Relaxed structures: Mg2V2O7

A uniaxial stress strained Mg2V2O7 along [100]. Positive strain is tensile. The atoms and the rest of the lattice relaxed, so that the only stress is the imposed one.

Mg2V2O7 (P-1), relaxed in r2SCAN:
{"group": "P-1", "cell": {"a": 4.93, "b": 5.407, "c": 10.592, "alpha": 101.01, "beta": 102.39, "gamma": 98.56}, "sites": [["Mg", "2i", 0.012, 0.2896, 0.084], ["Mg", "2i", 0.074, 0.2869, 0.5832], ["O", "2i", 0.1325, 0.46, 0.7863], ["O", "2i", 0.1923, 0.0785, 0.9329], ["O", "2i", 0.2095, 0.0542, 0.4379], ["O", "2i", 0.2642, 0.6146, 0.5401], ["O", "2i", 0.2929, 0.5812, 0.0448], ["O", "2i", 0.3173, 0.2633, 0.2344], ["O", "2i", 0.3978, 0.1192, 0.7096], ["V", "2i", 0.3574, 0.2906, 0.8634], ["V", "2i", 0.4623, 0.1523, 0.3598]]}

Mg2V2O7 (P-1), -0.8% uniaxial strain along [100], relaxed in r2SCAN:
{"group": "P-1", "cell": {"a": 4.892, "b": 5.419, "c": 10.62, "alpha": 100.93, "beta": 102.33, "gamma": 98.43}, "sites": [["Mg", "2i", 0.0114, 0.2883, 0.0835], ["Mg", "2i", 0.0745, 0.2871, 0.5836], ["O", "2i", 0.1328, 0.4608, 0.7867], ["O", "2i", 0.1927, 0.0791, 0.9331], ["O", "2i", 0.2086, 0.0542, 0.4378], ["O", "2i", 0.2643, 0.6147, 0.5405], ["O", "2i", 0.2921, 0.5818, 0.0458], ["O", "2i", 0.3162, 0.2624, 0.2343], ["O", "2i", 0.3971, 0.1195, 0.7088], ["V", "2i", 0.358, 0.2896, 0.8626], ["V", "2i", 0.4622, 0.1523, 0.3598]]}

Mg2V2O7 (P-1), -0.8% uniaxial strain along [100], relaxed in PBEsol:
{"group": "P-1", "cell": {"a": 4.899, "b": 5.433, "c": 10.604, "alpha": 101.08, "beta": 102.32, "gamma": 98.48}, "sites": [["Mg", "2i", 0.0114, 0.2881, 0.0835], ["Mg", "2i", 0.0746, 0.2873, 0.5838], ["O", "2i", 0.1322, 0.461, 0.7866], ["O", "2i", 0.1922, 0.0796, 0.9336], ["O", "2i", 0.2112, 0.0531, 0.4393], ["O", "2i", 0.2635, 0.6145, 0.5405], ["O", "2i", 0.2922, 0.5796, 0.0446], ["O", "2i", 0.3148, 0.2608, 0.2352], ["O", "2i", 0.3971, 0.1189, 0.7106], ["V", "2i", 0.357, 0.2914, 0.8638], ["V", "2i", 0.4636, 0.1508, 0.3603]]}

Mg2V2O7 (P-1), +0.8% uniaxial strain along [100], relaxed in r2SCAN:
{"group": "P-1", "cell": {"a": 4.971, "b": 5.395, "c": 10.559, "alpha": 101.13, "beta": 102.41, "gamma": 98.72}, "sites": [["Mg", "2i", 0.0128, 0.2911, 0.0847], ["Mg", "2i", 0.0732, 0.2868, 0.5828], ["O", "2i", 0.1313, 0.4585, 0.7856], ["O", "2i", 0.1922, 0.0773, 0.9326], ["O", "2i", 0.2101, 0.0546, 0.4377], ["O", "2i", 0.2641, 0.6151, 0.54], ["O", "2i", 0.2938, 0.5801, 0.0435], ["O", "2i", 0.3186, 0.2644, 0.2342], ["O", "2i", 0.4, 0.1202, 0.7104], ["V", "2i", 0.3567, 0.2919, 0.8643], ["V", "2i", 0.462, 0.1521, 0.3596]]}

Mg2V2O7 (P-1), +0.8% uniaxial strain along [100], relaxed in PBEsol:
{"group": "P-1", "cell": {"a": 4.978, "b": 5.409, "c": 10.549, "alpha": 101.23, "beta": 102.44, "gamma": 98.76}, "sites": [["Mg", "2i", 0.0128, 0.2909, 0.0846], ["Mg", "2i", 0.0732, 0.2869, 0.5831], ["O", "2i", 0.1314, 0.4586, 0.7857], ["O", "2i", 0.192, 0.0778, 0.9334], ["O", "2i", 0.2131, 0.0534, 0.4395], ["O", "2i", 0.2633, 0.6145, 0.5399], ["O", "2i", 0.294, 0.5784, 0.0427], ["O", "2i", 0.3166, 0.263, 0.2354], ["O", "2i", 0.3996, 0.1189, 0.7122], ["V", "2i", 0.356, 0.293, 0.8653], ["V", "2i", 0.4634, 0.1508, 0.3604]]}

Mg2V2O7 (P-1), +1.6% uniaxial strain along [100], relaxed in r2SCAN:
{"group": "P-1", "cell": {"a": 5.01, "b": 5.383, "c": 10.534, "alpha": 101.19, "beta": 102.45, "gamma": 98.87}, "sites": [["Mg", "2i", 0.0134, 0.2926, 0.0853], ["Mg", "2i", 0.0723, 0.2866, 0.5824], ["O", "2i", 0.131, 0.4571, 0.7852], ["O", "2i", 0.1921, 0.0763, 0.9324], ["O", "2i", 0.211, 0.0548, 0.4378], ["O", "2i", 0.264, 0.6151, 0.5398], ["O", "2i", 0.2947, 0.5797, 0.0427], ["O", "2i", 0.3193, 0.2656, 0.2344], ["O", "2i", 0.4013, 0.1199, 0.7112], ["V", "2i", 0.3563, 0.2925, 0.8649], ["V", "2i", 0.4618, 0.1522, 0.3596]]}

Mg2V2O7 (P-1), +1.6% uniaxial strain along [100], relaxed in PBEsol:
{"group": "P-1", "cell": {"a": 5.018, "b": 5.398, "c": 10.525, "alpha": 101.29, "beta": 102.48, "gamma": 98.91}, "sites": [["Mg", "2i", 0.0133, 0.2925, 0.0852], ["Mg", "2i", 0.0721, 0.2867, 0.5826], ["O", "2i", 0.1315, 0.4571, 0.7853], ["O", "2i", 0.1919, 0.0769, 0.9333], ["O", "2i", 0.214, 0.0537, 0.4397], ["O", "2i", 0.2633, 0.6143, 0.5397], ["O", "2i", 0.2948, 0.5781, 0.042], ["O", "2i", 0.3169, 0.2646, 0.2358], ["O", "2i", 0.4013, 0.1181, 0.713], ["V", "2i", 0.3557, 0.2931, 0.8658], ["V", "2i", 0.463, 0.1512, 0.3605]]}

Mg2V2O7 (P-1), +1.6% uniaxial strain along [100], other dimensions held, relaxed in r2SCAN:
{"group": "P-1", "cell": {"a": 5.01, "b": 5.408, "c": 10.594, "alpha": 100.98, "beta": 102.55, "gamma": 98.7}, "sites": [["Mg", "2i", 0.0119, 0.2922, 0.0851], ["Mg", "2i", 0.0722, 0.2861, 0.5825], ["O", "2i", 0.136, 0.4571, 0.7862], ["O", "2i", 0.1937, 0.0778, 0.9337], ["O", "2i", 0.2132, 0.0543, 0.4392], ["O", "2i", 0.2641, 0.6144, 0.5405], ["O", "2i", 0.2946, 0.5816, 0.0448], ["O", "2i", 0.3136, 0.2663, 0.2365], ["O", "2i", 0.3995, 0.1148, 0.7113], ["V", "2i", 0.3584, 0.2887, 0.8641], ["V", "2i", 0.4615, 0.1537, 0.3605]]}

Mg2V2O7 (P-1), +1.6% uniaxial strain along [100], other dimensions held, relaxed in PBEsol:
{"group": "P-1", "cell": {"a": 5.018, "b": 5.422, "c": 10.583, "alpha": 101.09, "beta": 102.57, "gamma": 98.75}, "sites": [["Mg", "2i", 0.012, 0.292, 0.085], ["Mg", "2i", 0.0721, 0.2862, 0.5827], ["O", "2i", 0.1356, 0.4573, 0.7862], ["O", "2i", 0.1932, 0.0784, 0.9344], ["O", "2i", 0.2161, 0.0533, 0.4411], ["O", "2i", 0.2633, 0.6142, 0.5406], ["O", "2i", 0.2948, 0.5793, 0.0437], ["O", "2i", 0.312, 0.2643, 0.2376], ["O", "2i", 0.3998, 0.1141, 0.7133], ["V", "2i", 0.3576, 0.2903, 0.8653], ["V", "2i", 0.4629, 0.152, 0.3612]]}
